Crystal record: Pb2GeO4 (P1)

Pb2GeO4 was derived from Sn3O4 (P21/c) by replacing 66.7% of the Sn by Pb in an ordered pattern, then replacing Sn by Ge.

We optimised the atoms and lattice with plane-wave r2SCAN+rVV10. We then ran the hybrid HSE06 on the result. For comparison we relaxed it with rVV10.

Computing times, on virtual CPUs of a shared AMD EPYC server
Method | k-points | One run
r2SCAN+rVV10 | 3×5×5 | 2.6 min on 1 CPU
rVV10 | 3×5×5 | 95 s on 1 CPU
r2SCAN | 3×5×5 | 72 s on 1 CPU
HSE06 | 2×3×3 | 83 s on 1 CPU
DSH+SOC | 2×3×3 | 5.2 min on 4 CPUs
One run is the wall time to compute the 14-atom cell from scratch, at fixed geometry with those k-points, plus any analysis of its bands, orbitals and charges, which differs between methods. One run of DSH+SOC leaves out the run for its permittivity.

A machine-learned potential finds that this structure, once disturbed, distorts and gains at least 13 meV per atom. Spin-orbit coupling is left out of the properties listed below, though the crystal holds Pb.

The crystal is triclinic (P1). Its primitive cell in POSCAR format:
Pb2GeO4
1.0
0.935 -0.0741 -8.1613
0.0423 -4.9266 0.0026
-5.6083 0.0199 0.0171
O Ge Pb
8 2 4
Direct
0.0794 0.162 0.7354
0.9316 0.8426 0.275
0.913 0.7147 0.7984
0.0983 0.2937 0.2005
0.2599 0.6131 0.5046
0.7458 0.3899 0.4614
0.7878 0.157 0.9716
0.2119 0.811 0.0297
0.0012 0.9977 0.0012
0.2902 0.4972 0.1893
0.0011 0.4994 0.5037
0.3272 0.9994 0.7216
0.6777 0.9976 0.2906
0.6749 0.5248 0.817

Property | Method and value
Band gap (eV) | r2SCAN+rVV10 gives 2.12, HSE06 gives 2.68, rVV10 gives 1.63
Formation energy (eV/atom) | r2SCAN+rVV10 gives −1.344, rVV10 gives −1.285
Volume per atom (Å³) | r2SCAN+rVV10 gives 16.10, rVV10 gives 16.92
Bulk modulus (GPa) | rVV10 gives 33
Harmonic-mean electron mass (m_e) | r2SCAN+rVV10 gives 0.774, rVV10 gives 0.966

In r2SCAN+rVV10 the gap is indirect.

At 0 K, r2SCAN+rVV10 finds no imaginary vibration at the zone centre.